Relaxed structures: TaW4Cr4

Hydrostatic pressure was applied to TaW4Cr4. The atoms and the lattice relaxed at each pressure.

TaW4Cr4 (I4/mmm), relaxed in HSE06:
{"group": "I4/mmm", "cell": {"a": 9.132, "c": 3.044}, "sites": [["Cr", "8h", 0.171, 0.171, 0.5], ["Ta", "2a", 0, 0, 0], ["W", "8i", 0, 0.3257, 0]]}

TaW4Cr4 (I4/mmm), at 3 GPa, relaxed in r2SCAN:
{"group": "I4/mmm", "cell": {"a": 9.119, "c": 3.044}, "sites": [["Cr", "8h", 0.1702, 0.1702, 0.5], ["Ta", "2a", 0, 0, 0], ["W", "8i", 0, 0.3268, 0]]}

TaW4Cr4 (I4/mmm), at 3 GPa, relaxed in PBEsol:
{"group": "I4/mmm", "cell": {"a": 9.071, "c": 3.028}, "sites": [["Cr", "8h", 0.1699, 0.1699, 0.5], ["Ta", "2a", 0, 0, 0], ["W", "8i", 0, 0.3269, 0]]}

TaW4Cr4 (I4/mmm), at 3 GPa, relaxed in r2SCAN+rVV10:
{"group": "I4/mmm", "cell": {"a": 9.097, "c": 3.036}, "sites": [["Cr", "8h", 0.1702, 0.1702, 0.5], ["Ta", "2a", 0, 0, 0], ["W", "8i", 0, 0.3268, 0]]}

TaW4Cr4 (I4/mmm), at 3 GPa, relaxed in HSE06:
{"group": "I4/mmm", "cell": {"a": 9.102, "c": 3.034}, "sites": [["Cr", "8h", 0.171, 0.171, 0.5], ["Ta", "2a", 0, 0, 0], ["W", "8i", 0, 0.3256, 0]]}

TaW4Cr4 (I4/mmm), at 6 GPa, relaxed in r2SCAN:
{"group": "I4/mmm", "cell": {"a": 9.089, "c": 3.034}, "sites": [["Cr", "8h", 0.1702, 0.1702, 0.5], ["Ta", "2a", 0, 0, 0], ["W", "8i", 0, 0.3267, 0]]}

TaW4Cr4 (I4/mmm), at 6 GPa, relaxed in PBEsol:
{"group": "I4/mmm", "cell": {"a": 9.041, "c": 3.018}, "sites": [["Cr", "8h", 0.1699, 0.1699, 0.5], ["Ta", "2a", 0, 0, 0], ["W", "8i", 0, 0.3268, 0]]}

TaW4Cr4 (I4/mmm), at 6 GPa, relaxed in r2SCAN+rVV10:
{"group": "I4/mmm", "cell": {"a": 9.067, "c": 3.026}, "sites": [["Cr", "8h", 0.1702, 0.1702, 0.5], ["Ta", "2a", 0, 0, 0], ["W", "8i", 0, 0.3267, 0]]}

TaW4Cr4 (I4/mmm), at 6 GPa, relaxed in HSE06:
{"group": "I4/mmm", "cell": {"a": 9.072, "c": 3.024}, "sites": [["Cr", "8h", 0.171, 0.171, 0.5], ["Ta", "2a", 0, 0, 0], ["W", "8i", 0, 0.3256, 0]]}

TaW4Cr4 (I4/mmm), at 9 GPa, relaxed in r2SCAN:
{"group": "I4/mmm", "cell": {"a": 9.059, "c": 3.024}, "sites": [["Cr", "8h", 0.1702, 0.1702, 0.5], ["Ta", "2a", 0, 0, 0], ["W", "8i", 0, 0.3266, 0]]}

TaW4Cr4 (I4/mmm), at 9 GPa, relaxed in PBEsol:
{"group": "I4/mmm", "cell": {"a": 9.013, "c": 3.008}, "sites": [["Cr", "8h", 0.1699, 0.1699, 0.5], ["Ta", "2a", 0, 0, 0], ["W", "8i", 0, 0.3267, 0]]}

TaW4Cr4 (I4/mmm), at 9 GPa, relaxed in r2SCAN+rVV10:
{"group": "I4/mmm", "cell": {"a": 9.038, "c": 3.017}, "sites": [["Cr", "8h", 0.1702, 0.1702, 0.5], ["Ta", "2a", 0, 0, 0], ["W", "8i", 0, 0.3266, 0]]}

TaW4Cr4 (I4/mmm), at 9 GPa, relaxed in HSE06:
{"group": "I4/mmm", "cell": {"a": 9.044, "c": 3.015}, "sites": [["Cr", "8h", 0.171, 0.171, 0.5], ["Ta", "2a", 0, 0, 0], ["W", "8i", 0, 0.3255, 0]]}

TaW4Cr4 (I4/mmm), at 12 GPa, relaxed in r2SCAN:
{"group": "I4/mmm", "cell": {"a": 9.031, "c": 3.015}, "sites": [["Cr", "8h", 0.1702, 0.1702, 0.5], ["Ta", "2a", 0, 0, 0], ["W", "8i", 0, 0.3265, 0]]}

TaW4Cr4 (I4/mmm), at 12 GPa, relaxed in PBEsol:
{"group": "I4/mmm", "cell": {"a": 8.985, "c": 2.999}, "sites": [["Cr", "8h", 0.1699, 0.1699, 0.5], ["Ta", "2a", 0, 0, 0], ["W", "8i", 0, 0.3266, 0]]}

TaW4Cr4 (I4/mmm), at 12 GPa, relaxed in r2SCAN+rVV10:
{"group": "I4/mmm", "cell": {"a": 9.011, "c": 3.008}, "sites": [["Cr", "8h", 0.1702, 0.1702, 0.5], ["Ta", "2a", 0, 0, 0], ["W", "8i", 0, 0.3265, 0]]}

TaW4Cr4 (I4/mmm), at 12 GPa, relaxed in HSE06:
{"group": "I4/mmm", "cell": {"a": 9.017, "c": 3.006}, "sites": [["Cr", "8h", 0.171, 0.171, 0.5], ["Ta", "2a", 0, 0, 0], ["W", "8i", 0, 0.3255, 0]]}
